Relaxed structures: Pt3S2Se4

One point defect at a time was put into Pt3S2Se4: Se vacancy (site 1 of 2); S-on-Se antisite (site 2 of 2); Se-on-Pt antisite (next to 3 S and 3 Se). The perfect cell has 36 atoms. Its lattice was held, and the atoms relaxed.

A neutral Se vacancy (site 1 of 2) in Pt3S2Se4 (P-3m1), 36-atom cell, relaxed in PBE+D3(BJ) (VASP):
{"group": "P3m1", "cell": {"a": 7.41, "c": 14.335}, "sites": [["Pt", "1c", "2/3", "1/3", 0.157], ["Pt", "1c", "2/3", "1/3", 0.5003], ["Pt", "1c", "2/3", "1/3", 0.8426], ["Pt", "3d", 0.1662, 0.3324, 0.5021], ["Pt", "3d", 0.1667, 0.3334, 0.1553], ["Pt", "3d", 0.1667, 0.3335, 0.8439], ["S", "1a", 0, 0, 0.0742], ["S", "1b", "1/3", "2/3", 0.9257], ["S", "3d", 0.3338, 0.1669, 0.9242], ["S", "3d", 0.5009, 0.0018, 0.0751], ["Se", "1a", 0, 0, 0.7538], ["Se", "1b", "1/3", "2/3", 0.2453], ["Se", "1b", "1/3", "2/3", 0.596], ["Se", "3d", 0.0024, 0.5012, 0.4094], ["Se", "3d", 0.0035, 0.5018, 0.7527], ["Se", "3d", 0.3291, 0.1645, 0.5892], ["Se", "3d", 0.3307, 0.1654, 0.2469]]}

A neutral S-on-Se antisite (site 2 of 2) in Pt3S2Se4 (P-3m1), 36-atom cell, relaxed in PBE+D3(BJ) (VASP):
{"group": "P3m1", "cell": {"a": 7.41, "c": 14.335}, "sites": [["Pt", "1b", "1/3", "2/3", 0.156], ["Pt", "1b", "1/3", "2/3", 0.4987], ["Pt", "1b", "1/3", "2/3", 0.8451], ["Pt", "3d", 0.3294, 0.1647, 0.1568], ["Pt", "3d", 0.3333, 0.1666, 0.4993], ["Pt", "3d", 0.3334, 0.1667, 0.8451], ["S", "1a", 0, 0, 0.236], ["S", "1a", 0, 0, 0.9264], ["S", "1c", "2/3", "1/3", 0.0794], ["S", "3d", 0, 0.5, 0.9266], ["S", "3d", 0.1671, 0.3342, 0.0742], ["Se", "1a", 0, 0, 0.591], ["Se", "1c", "2/3", "1/3", 0.4076], ["Se", "1c", "2/3", "1/3", 0.755], ["Se", "3d", 0.0007, 0.5003, 0.591], ["Se", "3d", 0.0012, 0.5006, 0.2467], ["Se", "3d", 0.1663, 0.3326, 0.407], ["Se", "3d", 0.1667, 0.3335, 0.7549]]}

A neutral Se-on-Pt antisite (next to 3 S and 3 Se) in Pt3S2Se4 (P-3m1), 36-atom cell, relaxed in PBE+D3(BJ) (VASP):
{"group": "P3m1", "cell": {"a": 7.41, "c": 14.335}, "sites": [["Pt", "1a", 0, 0, 0.1562], ["Pt", "1a", 0, 0, 0.4984], ["Pt", "3d", 0.0011, 0.5005, 0.4977], ["Pt", "3d", 0.0016, 0.5008, 0.8449], ["Pt", "3d", 0.5007, 0.0014, 0.157], ["S", "1b", "1/3", "2/3", 0.0745], ["S", "1c", "2/3", "1/3", 0.9265], ["S", "3d", 0.1785, 0.3569, 0.9321], ["S", "3d", 0.3344, 0.1672, 0.0753], ["Se", "1a", 0, 0, 0.8498], ["Se", "1b", "1/3", "2/3", 0.4054], ["Se", "1b", "1/3", "2/3", 0.7528], ["Se", "1c", "2/3", "1/3", 0.2483], ["Se", "1c", "2/3", "1/3", 0.5914], ["Se", "3d", 0.167, 0.334, 0.2461], ["Se", "3d", 0.1672, 0.3344, 0.5898], ["Se", "3d", 0.3339, 0.167, 0.4068], ["Se", "3d", 0.3435, 0.1718, 0.7493]]}
